Relaxed structures: Hf2TiSe3Te3

Biaxial strain was applied to a sheet of Hf2TiSe3Te3 in its plane. Positive strain is tensile. Only the atoms relaxed in the strained cells.

A sheet of Hf2TiSe3Te3, relaxed in PBE (VASP):
9
Lattice="10.1259 0.0104 0 -0.7024 3.6952 0 0 0 16.5258" pbc="T T F"
Te 7.214 3.286 6.488
Se 0.762 2.059 6.649
Se 4.385 0.834 6.719
Hf 0.077 0.015 8.211
Ti 6.453 1.227 8.216
Hf 2.899 2.465 8.218
Se 2.183 0.415 9.809
Te 8.614 1.637 10.01
Te 5.107 2.885 10.033

A sheet of Hf2TiSe3Te3, +0.5% biaxial strain in its plane, relaxed in PBE (VASP):
9
Lattice="10.1761 0.0102 0 -0.706 3.7141 0 0 0 16.5258" pbc="T T F"
Te 7.252 3.303 6.498
Se 4.406 0.837 6.727
Se 0.765 2.07 6.659
Hf 0.079 0.015 8.213
Ti 6.483 1.232 8.214
Hf 2.912 2.478 8.218
Se 2.196 0.417 9.801
Te 8.656 1.645 10.001
Te 5.131 2.9 10.023

A sheet of Hf2TiSe3Te3, +1% biaxial strain in its plane, relaxed in PBE (VASP):
9
Lattice="10.2268 0.0102 0 -0.7095 3.7326 0 0 0 16.5258" pbc="T T F"
Te 7.289 3.319 6.508
Se 4.426 0.841 6.735
Se 0.769 2.08 6.668
Hf 0.082 0.016 8.214
Ti 6.513 1.238 8.212
Hf 2.926 2.49 8.218
Se 2.208 0.42 9.793
Te 8.699 1.654 9.992
Te 5.157 2.914 10.014

A sheet of Hf2TiSe3Te3, +1.5% biaxial strain in its plane, relaxed in PBE (VASP):
9
Lattice="10.2774 0.0103 0 -0.713 3.751 0 0 0 16.5258" pbc="T T F"
Te 7.327 3.336 6.517
Se 4.446 0.845 6.743
Se 0.773 2.09 6.677
Hf 0.084 0.016 8.216
Ti 6.543 1.244 8.209
Hf 2.939 2.502 8.219
Se 2.221 0.422 9.785
Te 8.743 1.662 9.983
Te 5.182 2.928 10.004
